Relaxed structures: CaSi2

In CaSi2, one Ca atom in 18 was replaced by Sr or Cd. All runs used one cell of 54 atoms, in which the atoms and the lattice relaxed.

CaSi2 (I41/amd), relaxed in r2SCAN+D3(BJ)-ATM:
{"group": "I4_1/amd", "origin": 2, "cell": {"a": 4.233, "c": 13.474}, "sites": [["Ca", "4a", 0, 0.25, 0.875], ["Si", "8e", 0, 0.25, 0.2903]]}

Sr substituting for Ca in CaSi2 (I41/amd), 1 in 18, relaxed in r2SCAN:
{"group": "I-4m2", "cell": {"a": 12.82, "c": 13.531}, "sites": [["Ca", "2d", 0, 0.5, 0.75], ["Ca", "8g", 0.1664, 0.1664, 0.5], ["Ca", "8h", 0.1661, 0.3339, 0.25], ["Ca", "8i", 0, 0.1665, 0.7502], ["Ca", "8i", 0, 0.3338, 0.9996], ["Si", "4e", 0, 0, 0.4152], ["Si", "4f", 0, 0.5, 0.1652], ["Si", "8i", 0, 0.1672, 0.3353], ["Si", "8i", 0, 0.1701, 0.1664], ["Si", "8i", 0, 0.3332, 0.5849], ["Si", "8i", 0, 0.3336, 0.4156], ["Si", "16j", 0.1664, 0.3332, 0.6654], ["Si", "16j", 0.1676, 0.169, 0.0849], ["Sr", "2a", 0, 0, 0]]}

Sr substituting for Ca in CaSi2 (I41/amd), 1 in 18, relaxed in PBEsol:
{"group": "I-4m2", "cell": {"a": 12.693, "c": 13.479}, "sites": [["Ca", "2d", 0, 0.5, 0.75], ["Ca", "8g", 0.1664, 0.1664, 0.5], ["Ca", "8h", 0.1661, 0.3339, 0.25], ["Ca", "8i", 0, 0.1665, 0.7502], ["Ca", "8i", 0, 0.3338, 0.9995], ["Si", "4e", 0, 0, 0.415], ["Si", "4f", 0, 0.5, 0.165], ["Si", "8i", 0, 0.1671, 0.3355], ["Si", "8i", 0, 0.1702, 0.166], ["Si", "8i", 0, 0.3331, 0.5851], ["Si", "8i", 0, 0.3336, 0.4153], ["Si", "16j", 0.1664, 0.3333, 0.6652], ["Si", "16j", 0.1674, 0.169, 0.0852], ["Sr", "2a", 0, 0, 0]]}

Sr substituting for Ca in CaSi2 (I41/amd), 1 in 18, relaxed in r2SCAN+D3(BJ)-ATM:
{"group": "I-4m2", "cell": {"a": 12.733, "c": 13.489}, "sites": [["Ca", "2d", 0, 0.5, 0.75], ["Ca", "8g", 0.1663, 0.1663, 0.5], ["Ca", "8h", 0.1661, 0.3339, 0.25], ["Ca", "8i", 0, 0.1665, 0.7502], ["Ca", "8i", 0, 0.3338, 0.9995], ["Si", "4e", 0, 0, 0.4152], ["Si", "4f", 0, 0.5, 0.1652], ["Si", "8i", 0, 0.1672, 0.3353], ["Si", "8i", 0, 0.1702, 0.1663], ["Si", "8i", 0, 0.3332, 0.5849], ["Si", "8i", 0, 0.3337, 0.4156], ["Si", "16j", 0.1664, 0.3332, 0.6654], ["Si", "16j", 0.1676, 0.1691, 0.0849], ["Sr", "2a", 0, 0, 0]]}

Cd substituting for Ca in CaSi2 (I41/amd), 1 in 18, relaxed in r2SCAN:
{"group": "I-4m2", "cell": {"a": 12.781, "c": 13.514}, "sites": [["Ca", "2d", 0, 0.5, 0.75], ["Ca", "8g", 0.1654, 0.1654, 0.5], ["Ca", "8h", 0.1664, 0.3336, 0.25], ["Ca", "8i", 0, 0.1658, 0.7514], ["Ca", "8i", 0, 0.3335, 0.9996], ["Cd", "2a", 0, 0, 0], ["Si", "4e", 0, 0, 0.4152], ["Si", "4f", 0, 0.5, 0.1652], ["Si", "8i", 0, 0.1645, 0.1641], ["Si", "8i", 0, 0.1669, 0.3335], ["Si", "8i", 0, 0.3325, 0.5852], ["Si", "8i", 0, 0.333, 0.4157], ["Si", "16j", 0.1658, 0.1672, 0.9154], ["Si", "16j", 0.1668, 0.3327, 0.6652]]}

Cd substituting for Ca in CaSi2 (I41/amd), 1 in 18, relaxed in PBEsol:
{"group": "I-4m2", "cell": {"a": 12.649, "c": 13.478}, "sites": [["Ca", "2d", 0, 0.5, 0.75], ["Ca", "8g", 0.1653, 0.1653, 0.5], ["Ca", "8h", 0.1663, 0.3337, 0.25], ["Ca", "8i", 0, 0.1659, 0.7513], ["Ca", "8i", 0, 0.3335, 0.9996], ["Cd", "2a", 0, 0, 0], ["Si", "4e", 0, 0, 0.415], ["Si", "4f", 0, 0.5, 0.165], ["Si", "8i", 0, 0.1633, 0.1641], ["Si", "8i", 0, 0.1669, 0.3337], ["Si", "8i", 0, 0.3326, 0.5854], ["Si", "8i", 0, 0.3329, 0.4156], ["Si", "16j", 0.1655, 0.1671, 0.9153], ["Si", "16j", 0.1668, 0.3324, 0.665]]}

Cd substituting for Ca in CaSi2 (I41/amd), 1 in 18, relaxed in r2SCAN+D3(BJ)-ATM:
{"group": "I-4m2", "cell": {"a": 12.689, "c": 13.482}, "sites": [["Ca", "2d", 0, 0.5, 0.75], ["Ca", "8g", 0.1655, 0.1655, 0.5], ["Ca", "8h", 0.1664, 0.3336, 0.25], ["Ca", "8i", 0, 0.1659, 0.7513], ["Ca", "8i", 0, 0.3335, 0.9996], ["Cd", "2a", 0, 0, 0], ["Si", "4e", 0, 0, 0.4153], ["Si", "4f", 0, 0.5, 0.1652], ["Si", "8i", 0, 0.1644, 0.1644], ["Si", "8i", 0, 0.1669, 0.3335], ["Si", "8i", 0, 0.3326, 0.5851], ["Si", "8i", 0, 0.333, 0.4158], ["Si", "16j", 0.1656, 0.167, 0.9154], ["Si", "16j", 0.1669, 0.3325, 0.6652]]}
